In6CrSn2O9 (Fm-3m)

The starting structure is that of In6PtGe2O9 (Fm-3m), with Pt replaced by Cr, and Ge replaced by Sn.

VASP relaxed the atoms and the lattice in PBE+U, with PBE PAW potentials (O, Cr_pv, In_d, Sn_d), a 520 eV cutoff, Gaussian smearing of 0.05 eV, U = 3.7 eV on Cr d and 4×4×4 k-points along the computed cell's own vectors. r2SCAN was run once at that geometry, with no U, from the same starting spins. Its potential for Cr has the 3p shell in the core. The spins are collinear and spin–orbit coupling is left out, so no moment has an orbital part. An atom's moment is the part within a sphere round it, so the atoms' moments needn't add up to the cell's. In a test, such moments on V to Ni lay typically 0.2 to 0.4 μB from measured ordered moments.

Computing times, on virtual CPUs of a shared server
Method | k-points | Work | Runs | Total CPU time
PBE+U (VASP) | 4×4×4 | 1 cell of 18 atoms, relaxed | 3 | 76 min
r2SCAN (VASP) | 4×4×4 | 1 cell of 18 atoms, fixed geometry | 1 | 26 min
A total includes any relaxation, mostly from another method's geometry, and further runs for band edges, spin states, other properties or references, whose cells and meshes can differ.

In a metal, r2SCAN tends to overstate moments. The PBE+U formation energy is against the pure elements, each relaxed by the same method but with no U on Cr. It includes the fitted corrections of Wang et al. (2021) that the Materials Project uses: −0.687 eV for each O and −1.999 eV for each Cr. In a test on known compounds, such values lay typically 0.05 eV per atom from measured enthalpies, and over 0.18 in one case of ten. It doesn't show whether the crystal is stable against other compounds.

Net spin moment of the 18-atom cell: PBE+U gives 4.00 μB, r2SCAN gives 4.00 μB
Formation energy: PBE+U gives −1.450 eV/atom
Volume: PBE+U gives 17.08 Å³ per atom

In PBE+U the state given has parallel spins, and no gap or one of under 0.1 eV. Its spins started with sizes of 4 μB on Cr. The crystal was relaxed from a start with parallel spins. No other order was tried, so the true one is left open. The relaxation kept the symmetry of the atoms and their starting spins. Any distortions of under 0.02 Å were then averaged out.

The crystal is cubic (Fm-3m). Its 18-atom cell in JSON:
{"lattice_angstrom": [[0.0, 5.3573, 5.3573], [5.3573, 0.0, 5.3573], [5.3573, 5.3573, 0.0]], "species": ["O", "O", "O", "O", "O", "O", "O", "O", "O", "Cr", "In", "In", "In", "In", "In", "In", "Sn", "Sn"], "fractional": [[0.5, 0.5, 0.5], [0.643, 0.071, 0.643], [0.357, 0.357, 0.357], [0.929, 0.357, 0.357], [0.357, 0.357, 0.929], [0.357, 0.929, 0.357], [0.643, 0.643, 0.071], [0.643, 0.643, 0.643], [0.071, 0.643, 0.643], [0.0, 0.0, 0.0], [0.2723, 0.2723, 0.7277], [0.7277, 0.2723, 0.7277], [0.2723, 0.7277, 0.2723], [0.7277, 0.7277, 0.2723], [0.2723, 0.7277, 0.7277], [0.7277, 0.2723, 0.2723], [0.25, 0.25, 0.25], [0.75, 0.75, 0.75]]}

Spin moments in μB, in the same order of atoms:
PBE+U: −0.03 −0.01 −0.01 −0.01 −0.01 −0.01 −0.01 −0.01 −0.01 3.96 −0.04 −0.04 −0.04 −0.04 −0.04 −0.04 0.00 0.00
r2SCAN: −0.02 0.00 0.00 0.00 0.00 0.00 0.00 0.00 0.00 3.89 −0.04 −0.04 −0.04 −0.04 −0.04 −0.04 0.00 0.00